Monoclinic CuNi2P2O8 from first principles

The starting structure is Materials Project mp-510642.

VASP relaxed the atoms and the lattice in PBE+U, with PBE PAW potentials (O, P, Ni_pv, Cu), a 520 eV cutoff, Gaussian smearing of 0.05 eV, U = 6.2 eV on Ni d and 6×3×4 k-points along the computed cell's own vectors. r2SCAN was run once at that geometry, with no U, from the same starting spins. The spins are collinear and spin–orbit coupling is left out, so no moment has an orbital part. An atom's moment is the part within a sphere round it, so the atoms' moments needn't add up to the cell's. In a test, such moments on V to Ni lay typically 0.2 to 0.4 μB from measured ordered moments. In a test, a search of spin orders like the one below ended with antiparallel spins for three in four known antiferromagnets, and with parallel ones for seven in eight ferromagnets.

Computing times, on virtual CPUs of a shared Intel Xeon server
Method | k-points | Work | Runs | Total CPU time
PBE+U (VASP) | 6×3×4 | 1 cell of 26 atoms, relaxed | 12 | 26 h
r2SCAN (VASP) | 6×3×4 | 1 cell of 26 atoms, fixed geometry | 1 | 3.3 h
A total includes any relaxation, mostly from another method's geometry, and further runs for band edges, spin states, other properties or references, whose cells and meshes can differ.

The PBE+U formation energy is against the pure elements, each relaxed by the same method but with no U on Ni. It includes the fitted corrections of Wang et al. (2021) that the Materials Project uses: −0.687 eV for each O and −2.541 eV for each Ni. In a test on known compounds, such values lay typically 0.05 eV per atom from measured enthalpies, and over 0.18 in one case of ten. It doesn't show whether the crystal is stable against other compounds.

The crystal is monoclinic, P21/c (No. 14), with a = 4.735 Å, b = 9.583 Å, c = 7.992 Å, β = 125.8°. These and the sites are of the conventional cell, and the computed one has 26 atoms.

Element | Site | Position | Spin moment in PBE+U (μB) | Spin moment in r2SCAN (μB)
O | 4e | 0.3873, 0.8889, 0.0460 | −0.04 | −0.02
O | 4e | 0.7848, 0.3272, 0.1748 | 0.02 | 0.05
O | 4e | 0.0847, 0.5824, 0.1600 | 0.04 | 0.08
O | 4e | 0.2980, 0.1758, 0.1147 | −0.05 | −0.03
P | 4e | 0.6601, 0.1762, 0.1497 | 0.00 | 0.00
Ni | 4e | 0.1743, 0.3744, 0.1483 | 1.80 | 1.70
Cu | 2a | 0, 0, 0 | −0.62 | −0.66

Net spin moment of the 26-atom cell: PBE+U gives 6.00 μB, r2SCAN gives 6.00 μB
Formation energy: PBE+U gives −2.046 eV/atom
Volume: PBE+U gives 11.31 Å³ per atom

In PBE+U the state given has antiparallel spins that don't cancel, and a gap at the computed k-points. Its spins started with sizes of 3 μB on Ni and 1 μB on Cu. The crystal was first relaxed from a start with parallel spins, and two other patterns of signs were then tried at that geometry. The lower lay 23 meV per atom of Cu or Ni below the first state, so it was relaxed in its turn and is the one given. The first had parallel spins, with a net moment of 10.00 μB for this cell. An order that wasn't tried may lie lower. The relaxation kept the symmetry of the atoms and their starting spins. Any distortions of under 0.02 Å were then averaged out.